Relaxed structures: Hf2PtNiSn2

Biaxial strain was applied to Hf2PtNiSn2 in the (0001) plane. Positive strain is tensile. Indices refer to the conventional cell of the ordered crystal (R3m). On the cubic axes of the simpler crystal in which Ni and Pt aren't told apart, (0001) is of the type {111}. The atoms and the rest of the lattice relaxed, so that the only stress is the imposed one.

Hf2PtNiSn2 (R3m), -1.5% biaxial strain in the (0001) plane, relaxed in PBEsol (VASP):
{"group": "R3m", "cell": {"a": 4.303, "c": 21.645}, "sites": [["Hf", "3a", 0, 0, 0.0036], ["Hf", "3a", 0, 0, 0.498], ["Ni", "3a", 0, 0, 0.1247], ["Pt", "3a", 0, 0, 0.6257], ["Sn", "3a", 0, 0, 0.2449], ["Sn", "3a", 0, 0, 0.7532]]}

Hf2PtNiSn2 (R3m), -0.75% biaxial strain in the (0001) plane, relaxed in PBEsol (VASP):
{"group": "R3m", "cell": {"a": 4.336, "c": 21.517}, "sites": [["Hf", "3a", 0, 0, 0.0032], ["Hf", "3a", 0, 0, 0.4978], ["Ni", "3a", 0, 0, 0.1247], ["Pt", "3a", 0, 0, 0.6256], ["Sn", "3a", 0, 0, 0.2453], ["Sn", "3a", 0, 0, 0.7534]]}

Hf2PtNiSn2 (R3m), +0.75% biaxial strain in the (0001) plane, relaxed in PBEsol (VASP):
{"group": "R3m", "cell": {"a": 4.401, "c": 21.278}, "sites": [["Hf", "3a", 0, 0, 0.0026], ["Hf", "3a", 0, 0, 0.4974], ["Ni", "3a", 0, 0, 0.1246], ["Pt", "3a", 0, 0, 0.6254], ["Sn", "3a", 0, 0, 0.2462], ["Sn", "3a", 0, 0, 0.754]]}

Hf2PtNiSn2 (R3m), +1.5% biaxial strain in the (0001) plane, relaxed in PBEsol (VASP):
{"group": "R3m", "cell": {"a": 4.434, "c": 21.165}, "sites": [["Hf", "3a", 0, 0, 0.0022], ["Hf", "3a", 0, 0, 0.4971], ["Ni", "3a", 0, 0, 0.1245], ["Pt", "3a", 0, 0, 0.6253], ["Sn", "3a", 0, 0, 0.2466], ["Sn", "3a", 0, 0, 0.7543]]}

Hf2PtNiSn2 (R3m), +1.5% biaxial strain in the (0001) plane, other dimensions held, relaxed in PBEsol (VASP):
{"group": "R3m", "cell": {"a": 4.434, "c": 21.395}, "sites": [["Hf", "3a", 0, 0, 0.0024], ["Hf", "3a", 0, 0, 0.4975], ["Ni", "3a", 0, 0, 0.1246], ["Pt", "3a", 0, 0, 0.6253], ["Sn", "3a", 0, 0, 0.2463], ["Sn", "3a", 0, 0, 0.754]]}
